Relaxed structures: GaAl2P3

In GaAl2P3, a fraction x of the P atoms was replaced by As. Every composition used one cell of 6 atoms with 3 of these sites, and the atoms and the lattice relaxed.

GaAl2P3 (Imm2), relaxed in PBE:
{"group": "Imm2", "cell": {"a": 3.896, "b": 11.685, "c": 5.505}, "sites": [["Al", "4d", 0, 0.3333, 0.9999], ["Ga", "2a", 0, 0, 0.9999], ["P", "2b", 0, 0.5, 0.2489], ["P", "4d", 0, 0.1669, 0.2506]]}

GaAl2As3 (Imm2), relaxed in PBE:
{"group": "Imm2", "cell": {"a": 4.057, "b": 12.166, "c": 5.731}, "sites": [["Al", "4d", 0, 0.3332, 0.9998], ["As", "2b", 0, 0.5, 0.2485], ["As", "4d", 0, 0.1671, 0.2509], ["Ga", "2a", 0, 0, 0.0001]]}
